Relaxed structures: ScS

Biaxial strain was applied to ScS in the (111) plane. Positive strain is tensile. The atoms and the rest of the lattice relaxed, so that the only stress is the imposed one.

ScS (Fm-3m), +1% biaxial strain in the (111) plane, relaxed in PBEsol (our DFT code):
{"group": "R-3m", "cell": {"a": 3.675, "c": 8.822}, "sites": [["S", "3a", 0, 0, 0], ["Sc", "3b", 0, 0, 0.5]]}

ScS (Fm-3m), +1% biaxial strain in the (111) plane, relaxed in RPBE (VASP):
{"group": "R-3m", "cell": {"a": 3.764, "c": 9.036}, "sites": [["S", "3a", 0, 0, 0], ["Sc", "3b", 0, 0, 0.5]]}

ScS (Fm-3m), +1% biaxial strain in the (111) plane, relaxed in r2SCAN (our DFT code):
{"group": "R-3m", "cell": {"a": 3.72, "c": 8.934}, "sites": [["S", "3a", 0, 0, 0], ["Sc", "3b", 0, 0, 0.5]]}

ScS (Fm-3m), +2% biaxial strain in the (111) plane, relaxed in PBEsol (our DFT code):
{"group": "R-3m", "cell": {"a": 3.712, "c": 8.73}, "sites": [["S", "3a", 0, 0, 0], ["Sc", "3b", 0, 0, 0.5]]}

ScS (Fm-3m), +2% biaxial strain in the (111) plane, relaxed in RPBE (VASP):
{"group": "R-3m", "cell": {"a": 3.801, "c": 8.948}, "sites": [["S", "3a", 0, 0, 0], ["Sc", "3b", 0, 0, 0.5]]}

ScS (Fm-3m), +2% biaxial strain in the (111) plane, relaxed in r2SCAN (our DFT code):
{"group": "R-3m", "cell": {"a": 3.757, "c": 8.847}, "sites": [["S", "3a", 0, 0, 0], ["Sc", "3b", 0, 0, 0.5]]}

ScS (Fm-3m), +3% biaxial strain in the (111) plane, relaxed in PBEsol (our DFT code):
{"group": "R-3m", "cell": {"a": 3.748, "c": 8.642}, "sites": [["S", "3a", 0, 0, 0], ["Sc", "3b", 0, 0, 0.5]]}

ScS (Fm-3m), +3% biaxial strain in the (111) plane, relaxed in RPBE (VASP):
{"group": "R-3m", "cell": {"a": 3.838, "c": 8.866}, "sites": [["S", "3a", 0, 0, 0], ["Sc", "3b", 0, 0, 0.5]]}

ScS (Fm-3m), +3% biaxial strain in the (111) plane, relaxed in r2SCAN (our DFT code):
{"group": "R-3m", "cell": {"a": 3.794, "c": 8.766}, "sites": [["S", "3a", 0, 0, 0], ["Sc", "3b", 0, 0, 0.5]]}

ScS (Fm-3m), +3% biaxial strain in the (111) plane, other dimensions held, relaxed in PBEsol (our DFT code):
{"group": "R-3m", "cell": {"a": 3.748, "c": 8.914}, "sites": [["S", "3a", 0, 0, 0], ["Sc", "3b", 0, 0, 0.5]]}

ScS (Fm-3m), +3% biaxial strain in the (111) plane, other dimensions held, relaxed in RPBE (VASP):
{"group": "R-3m", "cell": {"a": 3.838, "c": 9.128}, "sites": [["S", "3a", 0, 0, 0], ["Sc", "3b", 0, 0, 0.5]]}

ScS (Fm-3m), +3% biaxial strain in the (111) plane, other dimensions held, relaxed in r2SCAN (our DFT code):
{"group": "R-3m", "cell": {"a": 3.794, "c": 9.022}, "sites": [["S", "3a", 0, 0, 0], ["Sc", "3b", 0, 0, 0.5]]}
